Relaxed structures: GeSiO4

Films of GeSiO4 with (010) faces were cut to different thicknesses. Each has the bulk's composition, and bare surfaces. Indices refer to the conventional cell of the ordered crystal (P21212). The in-plane lattice was held at the bulk's, and all atoms relaxed.

GeSiO4 (P21212), relaxed in PBE (VASP):
{"group": "P2_12_12", "cell": {"a": 4.236, "b": 4.682, "c": 5.256}, "sites": [["Ge", "2b", 0, 0.5, 0.9026], ["O", "4c", 0.2253, 0.1629, 0.8547], ["O", "4c", 0.2386, 0.6775, 0.625], ["Si", "2a", 0, 0, 0.592]]}

The (010) surface of GeSiO4 (P21212), 4.7 Å film, relaxed in PBE (VASP):
12
Lattice="5.2556 0 0 0 4.2365 0 0 0 17.0038" pbc="T T F"
O 1.389 1.007 6.516
O 3.869 1.012 6.517
Ge 0.002 1.498 7.43
Si 2.629 0.588 7.475
O 0.011 3.216 7.813
O 2.639 3.27 7.96
O 2.616 1.152 9.044
O 5.245 1.098 9.19
Si 2.626 2.706 9.529
Ge 5.253 3.616 9.574
O 1.387 3.131 10.487
O 3.867 3.125 10.488

The (010) surface of GeSiO4 (P21212), 7.0 Å film, relaxed in PBE (VASP):
18
Lattice="5.2556 0 0 0 4.2365 0 0 0 19.3451" pbc="T T F"
O 3.179 0.757 6.417
O 0.693 1.428 6.381
Si 1.81 0.577 7.304
Ge 4.453 1.725 7.254
O 0.902 3.565 7.902
O 3.485 2.955 8.1
O 2.076 1.13 8.913
O 4.636 1.087 8.968
Ge 0.7 0 9.673
Si 3.351 2.118 9.673
O 2.076 3.107 10.432
O 4.636 3.149 10.377
O 3.485 1.282 11.245
O 0.902 0.672 11.444
Si 1.81 3.659 12.041
Ge 4.453 2.512 12.091
O 3.179 3.48 12.928
O 0.693 2.808 12.964

The (010) surface of GeSiO4 (P21212), 9.4 Å film, relaxed in PBE (VASP):
24
Lattice="5.2556 0 0 0 4.2365 0 0 0 21.6863" pbc="T T F"
O 2.916 0.728 6.394
O 0.427 1.406 6.372
Si 1.565 0.625 7.306
Ge 4.2 1.598 7.277
O 0.768 3.542 7.883
O 3.375 2.915 8.112
O 1.799 1.222 8.896
O 4.346 0.923 8.982
Ge 0.507 4.11 9.636
Si 3.144 2.132 9.677
O 4.569 2.931 10.417
O 2.047 3.285 10.438
O 3.209 1.167 11.248
O 0.687 0.813 11.27
Si 2.112 0.014 12.009
Ge 4.749 1.992 12.051
O 0.91 3.042 12.705
O 3.456 3.34 12.791
O 1.881 0.797 13.574
O 4.487 1.424 13.803
Si 3.69 2.744 14.381
Ge 1.056 3.717 14.409
O 2.34 2.846 15.293
O 4.829 3.525 15.315
